Relaxed structures: MoO3

In MoO3, one Mo atom in 8 (site 2 of 2) was replaced by V, Ta or W. All runs used one cell of 32 atoms, in which the atoms and the lattice relaxed.

V substituting for Mo (site 2 of 2) in MoO3 (P21/c), 1 in 8, spin-polarized, relaxed in PBEsol:
32
Lattice="7.3009 -0.0124 -0.0826 -0.0126 7.5754 0.0186 0.0644 0.0186 7.8249" pbc="T T T"
O 5.476 3.923 -0.053
O 5.201 0.127 -0.029
O 1.778 3.508 0.032
O 7.308 0 1.594
V 5.431 4.071 1.584
Mo 1.821 7.35 1.635
O 1.83 5.589 1.749
O 5.475 1.972 1.939
O 3.664 3.8 1.89
O 7.293 3.76 1.916
O 5.492 5.74 1.851
O 1.853 1.786 2.124
Mo 5.486 0.243 2.186
Mo 1.794 3.56 2.233
O 3.643 7.537 2.211
O 5.472 3.907 3.842
O 5.79 0.105 3.887
O 1.578 7.283 3.876
O 1.875 3.821 3.953
O 3.691 0.259 5.525
Mo 5.528 4.066 5.551
Mo 1.945 7.317 5.566
O 1.581 1.816 5.751
O 5.235 5.789 5.781
O 5.772 1.984 5.862
O 3.697 3.521 5.883
O 0.056 4.085 5.871
O 2.131 5.618 5.965
Mo 5.61 0.25 6.102
Mo 1.879 3.508 6.123
O 0.039 7.351 6.174
O 2.166 0.063 7.758

W substituting for Mo (site 2 of 2) in MoO3 (P21/c), 1 in 8, relaxed in PBEsol:
32
Lattice="7.3444 0.0011 -0.0635 0.0013 7.5887 0.0102 0.0853 0.0104 7.8136" pbc="T T T"
O 5.285 0.136 -0.016
O 2.011 3.732 0.027
O 0.026 0.243 1.699
W 5.512 4.023 1.653
Mo 1.764 7.354 1.659
O 0.028 3.552 1.808
O 5.777 5.78 1.825
O 1.623 5.627 1.931
O 2.118 1.824 1.966
O 5.314 1.972 1.991
O 3.692 4.039 2.09
Mo 5.446 0.213 2.196
Mo 1.847 3.539 2.218
O 3.701 7.368 2.181
O 5.721 3.933 3.822
O 5.797 0.074 3.887
O 1.714 3.658 3.939
O 1.657 7.536 3.87
Mo 5.475 4.044 5.547
O 3.751 0.248 5.583
O 3.733 3.565 5.647
Mo 2.004 7.369 5.562
O 5.834 1.977 5.83
O 2.151 5.628 5.754
O 5.323 5.775 5.788
O 1.662 1.832 5.949
O 7.41 4.046 5.98
Mo 5.683 0.248 6.096
Mo 1.811 3.573 6.139
O 0.084 7.358 6.114
O 5.431 3.877 7.725
O 2.168 7.46 7.77
